Relaxed structures: Ti2Cl3Br3

In a sheet of Ti2Cl3Br3, every Ti atom was replaced by V, Mn or Co. Each began in the structure of Ti2Cl3Br3, and the atoms and the in-plane lattice relaxed within its symmetry.

A sheet of Ti2Cl3Br3, spin-polarized, relaxed in r2SCAN (our DFT code):
8
Lattice="3.2 5.5426 0 -6.4001 0 0 0 0 15.9061" pbc="T T F"
Br -2.203 0 6.522
Br 1.102 1.908 6.522
Br -2.098 3.635 6.522
Ti -3.2 1.848 8.021
Ti 0 3.695 8.021
Cl -3.99 0 9.39
Cl -1.205 2.087 9.39
Cl 1.995 3.456 9.39

A sheet of Ti2Cl3Br3, spin-polarized, relaxed in LDA (SIESTA):
8
Lattice="3.0035 5.2023 0 -6.0071 0 0 0 0 15.9061" pbc="T T F"
Br -1.974 0 6.513
Br 0.987 1.709 6.513
Br -2.017 3.493 6.513
Ti -3.004 1.734 8.038
Ti 0 3.468 8.038
Cl -3.942 0 9.388
Cl -1.033 1.789 9.388
Cl 1.971 3.413 9.388

A sheet of V2Cl3Br3, spin-polarized, relaxed in PBE (our DFT code):
8
Lattice="3.2169 5.5718 0 -6.4337 0 0 0 0 15.863" pbc="T T F"
Br -2.305 0 6.522
Br 1.153 1.996 6.522
Br -2.064 3.575 6.522
V -3.217 1.857 7.999
V 0 3.715 7.999
Cl -3.871 0 9.344
Cl -1.282 2.22 9.344
Cl 1.935 3.352 9.344

A sheet of Mn2Cl3Br3, spin-polarized, unstable to distortion according to a learned potential, relaxed in PBE (our DFT code):
8
Lattice="3.2019 5.5459 0 -6.4039 0 0 0 0 15.8688" pbc="T T F"
Br -2.302 0 6.513
Br 1.151 1.993 6.513
Br -2.051 3.553 6.513
Mn -3.202 1.849 8.028
Mn 0 3.697 8.028
Cl -3.952 0 9.341
Cl -1.226 2.124 9.341
Cl 1.976 3.422 9.341

A sheet of Co2Cl3Br3, relaxed in PBE (our DFT code):
8
Lattice="3.0081 5.2102 0 -6.0162 0 0 0 0 15.8283" pbc="T T F"
Br -2.096 0 6.61
Br 1.048 1.815 6.61
Br -1.96 3.395 6.61
Co -3.008 1.737 7.974
Co 0 3.473 7.974
Cl -3.764 0 9.226
Cl -1.126 1.951 9.226
Cl 1.882 3.26 9.226

A sheet of Co2Cl3Br3, relaxed in r2SCAN (our DFT code):
8
Lattice="2.9836 5.1677 0 -5.9671 0 0 0 0 15.8283" pbc="T T F"
Br -2.069 0 6.608
Br 1.035 1.792 6.608
Br -1.949 3.376 6.608
Co -2.984 1.723 7.974
Co 0 3.445 7.974
Cl -3.748 0 9.228
Cl -1.11 1.922 9.228
Cl 1.874 3.246 9.228

A sheet of Co2Cl3Br3, relaxed in LDA (SIESTA):
8
Lattice="2.9071 5.0352 0 -5.8141 0 0 0 0 15.8283" pbc="T T F"
Br -1.986 0 6.626
Br 0.993 1.72 6.626
Br -1.914 3.315 6.626
Co -2.907 1.678 7.976
Co 0 3.357 7.976
Cl -3.674 0 9.208
Cl -1.07 1.853 9.208
Cl 1.837 3.182 9.208

A sheet of V2Cl3Br3, held on the lattice of Ti2Cl3Br3, spin-polarized, relaxed in PBE (our DFT code):
8
Lattice="3.1751 5.4995 0 -6.3502 0 0 0 0 15.9061" pbc="T T F"
Br -2.25 0 6.538
Br 1.125 1.949 6.538
Br -2.05 3.551 6.538
V -3.175 1.833 8.022
V 0 3.666 8.022
Cl -3.849 0 9.374
Cl -1.25 2.166 9.374
Cl 1.925 3.334 9.374
